Relaxed structures: CaRu2Ge2

In CaRu2Ge2, every Ca atom was replaced by Mg or Y. Each began in the structure of CaRu2Ge2, and the atoms and the lattice relaxed within its symmetry.

CaRu2Ge2 (I4/mmm), relaxed in r2SCAN (our DFT code):
{"group": "I4/mmm", "cell": {"a": 4.259, "c": 9.951}, "sites": [["Ca", "2a", 0, 0, 0], ["Ge", "4e", 0, 0, 0.3663], ["Ru", "4d", 0, 0.5, 0.25]]}

CaRu2Ge2 (I4/mmm), relaxed in N12 (VASP):
{"group": "I4/mmm", "cell": {"a": 4.231, "c": 9.813}, "sites": [["Ca", "2a", 0, 0, 0], ["Ge", "4e", 0, 0, 0.3685], ["Ru", "4d", 0, 0.5, 0.25]]}

CaRu2Ge2 (I4/mmm), relaxed in LAK (VASP):
{"group": "I4/mmm", "cell": {"a": 4.331, "c": 9.987}, "sites": [["Ca", "2a", 0, 0, 0], ["Ge", "4e", 0, 0, 0.3653], ["Ru", "4d", 0, 0.5, 0.25]]}

CaRu2Ge2 (I4/mmm), relaxed in HSE06 (our DFT code):
{"group": "I4/mmm", "cell": {"a": 4.292, "c": 9.76}, "sites": [["Ca", "2a", 0, 0, 0], ["Ge", "4e", 0, 0, 0.3621], ["Ru", "4d", 0, 0.5, 0.25]]}

CaRu2Ge2 (I4/mmm), relaxed in HISS (our DFT code):
{"group": "I4/mmm", "cell": {"a": 4.301, "c": 9.624}, "sites": [["Ca", "2a", 0, 0, 0], ["Ge", "4e", 0, 0, 0.3599], ["Ru", "4d", 0, 0.5, 0.25]]}

CaRu2Ge2 (I4/mmm), relaxed in optB88-vdW (CP2K):
{"group": "I4/mmm", "cell": {"a": 4.306, "c": 10.069}, "sites": [["Ca", "2a", 0, 0, 0], ["Ge", "4e", 0, 0, 0.367], ["Ru", "4d", 0, 0.5, 0.25]]}

MgRu2Ge2 (I4/mmm), relaxed in N12 (VASP):
{"group": "I4/mmm", "cell": {"a": 4.196, "c": 9.436}, "sites": [["Ge", "4e", 0, 0, 0.3728], ["Mg", "2a", 0, 0, 0], ["Ru", "4d", 0, 0.5, 0.25]]}

MgRu2Ge2 (I4/mmm), relaxed in LDA (Quantum ESPRESSO):
{"group": "I4/mmm", "cell": {"a": 4.167, "c": 9.439}, "sites": [["Ge", "4e", 0, 0, 0.3728], ["Mg", "2a", 0, 0, 0], ["Ru", "4d", 0, 0.5, 0.25]]}

MgRu2Ge2 (I4/mmm), relaxed in LAK (VASP):
{"group": "I4/mmm", "cell": {"a": 4.278, "c": 9.624}, "sites": [["Ge", "4e", 0, 0, 0.3714], ["Mg", "2a", 0, 0, 0], ["Ru", "4d", 0, 0.5, 0.25]]}

MgRu2Ge2 (I4/mmm), relaxed in HSE06 (our DFT code):
{"group": "I4/mmm", "cell": {"a": 4.221, "c": 9.429}, "sites": [["Ge", "4e", 0, 0, 0.3701], ["Mg", "2a", 0, 0, 0], ["Ru", "4d", 0, 0.5, 0.25]]}

MgRu2Ge2 (I4/mmm), relaxed in HISS (our DFT code):
{"group": "I4/mmm", "cell": {"a": 4.223, "c": 9.308}, "sites": [["Ge", "4e", 0, 0, 0.3688], ["Mg", "2a", 0, 0, 0], ["Ru", "4d", 0, 0.5, 0.25]]}

MgRu2Ge2 (I4/mmm), relaxed in optB88-vdW (CP2K):
{"group": "I4/mmm", "cell": {"a": 4.277, "c": 9.654}, "sites": [["Ge", "4e", 0, 0, 0.3721], ["Mg", "2a", 0, 0, 0], ["Ru", "4d", 0, 0.5, 0.25]]}

YRu2Ge2 (I4/mmm), relaxed in LAK (VASP):
{"group": "I4/mmm", "cell": {"a": 4.297, "c": 9.907}, "sites": [["Ge", "4e", 0, 0, 0.3681], ["Ru", "4d", 0, 0.5, 0.25], ["Y", "2a", 0, 0, 0]]}

YRu2Ge2 (I4/mmm), relaxed in HSE06 (our DFT code):
{"group": "I4/mmm", "cell": {"a": 4.248, "c": 9.706}, "sites": [["Ge", "4e", 0, 0, 0.3665], ["Ru", "4d", 0, 0.5, 0.25], ["Y", "2a", 0, 0, 0]]}

YRu2Ge2 (I4/mmm), relaxed in HISS (our DFT code):
{"group": "I4/mmm", "cell": {"a": 4.248, "c": 9.609}, "sites": [["Ge", "4e", 0, 0, 0.3654], ["Ru", "4d", 0, 0.5, 0.25], ["Y", "2a", 0, 0, 0]]}

YRu2Ge2 (I4/mmm), held on the lattice of CaRu2Ge2, relaxed in r2SCAN (our DFT code):
{"group": "I4/mmm", "cell": {"a": 4.259, "c": 9.952}, "sites": [["Ge", "4e", 0, 0, 0.3678], ["Ru", "4d", 0, 0.5, 0.25], ["Y", "2a", 0, 0, 0]]}

YRu2Ge2 (I4/mmm), held on the lattice of CaRu2Ge2, relaxed in PBEsol (our DFT code):
{"group": "I4/mmm", "cell": {"a": 4.224, "c": 9.936}, "sites": [["Ge", "4e", 0, 0, 0.3697], ["Ru", "4d", 0, 0.5, 0.25], ["Y", "2a", 0, 0, 0]]}

YRu2Ge2 (I4/mmm), held on the lattice of CaRu2Ge2, relaxed in LDA (Quantum ESPRESSO):
{"group": "I4/mmm", "cell": {"a": 4.185, "c": 9.848}, "sites": [["Ge", "4e", 0, 0, 0.3704], ["Ru", "4d", 0, 0.5, 0.25], ["Y", "2a", 0, 0, 0]]}

YRu2Ge2 (I4/mmm), held on the lattice of CaRu2Ge2, relaxed in LAK (VASP):
{"group": "I4/mmm", "cell": {"a": 4.331, "c": 9.987}, "sites": [["Ge", "4e", 0, 0, 0.3668], ["Ru", "4d", 0, 0.5, 0.25], ["Y", "2a", 0, 0, 0]]}

YRu2Ge2 (I4/mmm), held on the lattice of CaRu2Ge2, relaxed in HSE06 (our DFT code):
{"group": "I4/mmm", "cell": {"a": 4.292, "c": 9.759}, "sites": [["Ge", "4e", 0, 0, 0.3648], ["Ru", "4d", 0, 0.5, 0.25], ["Y", "2a", 0, 0, 0]]}

YRu2Ge2 (I4/mmm), held on the lattice of CaRu2Ge2, relaxed in HISS (our DFT code):
{"group": "I4/mmm", "cell": {"a": 4.301, "c": 9.624}, "sites": [["Ge", "4e", 0, 0, 0.3634], ["Ru", "4d", 0, 0.5, 0.25], ["Y", "2a", 0, 0, 0]]}
